Relaxed structures: Ni6BSi2

Biaxial strain was applied to Ni6BSi2 in the (10-10) plane. Positive strain is tensile. The atoms and the rest of the lattice relaxed, so that the only stress is the imposed one.

Ni6BSi2 (P-62m), relaxed in PBEsol (GPAW):
{"group": "P-62m", "cell": {"a": 6.079, "c": 2.813}, "sites": [["B", "1b", 0, 0, 0.5], ["Ni", "3f", 0, 0.2454, 0], ["Ni", "3g", 0, 0.6115, 0.5], ["Si", "2c", "1/3", "2/3", 0]]}

Ni6BSi2 (P-62m), -0.8% biaxial strain in the (10-10) plane, relaxed in PBEsol (GPAW):
{"group": "Amm2", "cell": {"a": 2.791, "b": 10.622, "c": 6.031}, "sites": [["B", "2b", 0.5, 0, 0.0022], ["Ni", "2a", 0, 0, 0.7545], ["Ni", "2b", 0.5, 0, 0.388], ["Ni", "4d", 0, 0.1231, 0.1227], ["Ni", "4e", 0.5, 0.1942, 0.8054], ["Si", "4d", 0, 0.1665, 0.4995]]}

Ni6BSi2 (P-62m), +0.8% biaxial strain in the (10-10) plane, relaxed in PBEsol (GPAW):
{"group": "Amm2", "cell": {"a": 2.836, "b": 10.44, "c": 6.128}, "sites": [["B", "2b", 0.5, 0, 0.9979], ["Ni", "2a", 0, 0, 0.7548], ["Ni", "2b", 0.5, 0, 0.3888], ["Ni", "4d", 0, 0.1224, 0.1226], ["Ni", "4e", 0.5, 0.1944, 0.8062], ["Si", "4d", 0, 0.1668, 0.5005]]}

Ni6BSi2 (P-62m), +1.6% biaxial strain in the (10-10) plane, relaxed in PBEsol (GPAW):
{"group": "Amm2", "cell": {"a": 2.858, "b": 10.355, "c": 6.176}, "sites": [["B", "2b", 0.5, 0, 0.996], ["Ni", "2a", 0, 0, 0.7552], ["Ni", "2b", 0.5, 0, 0.3889], ["Ni", "4d", 0, 0.1221, 0.1224], ["Ni", "4e", 0.5, 0.1946, 0.8067], ["Si", "4d", 0, 0.1667, 0.5009]]}

Ni6BSi2 (P-62m), +1.6% biaxial strain in the (10-10) plane, other dimensions held, relaxed in PBEsol (GPAW):
{"group": "Amm2", "cell": {"a": 2.858, "b": 10.529, "c": 6.176}, "sites": [["B", "2b", 0.5, 0, 0.9979], ["Ni", "2a", 0, 0, 0.7556], ["Ni", "2b", 0.5, 0, 0.3889], ["Ni", "4d", 0, 0.122, 0.1221], ["Ni", "4e", 0.5, 0.1944, 0.8062], ["Si", "4d", 0, 0.1668, 0.5005]]}
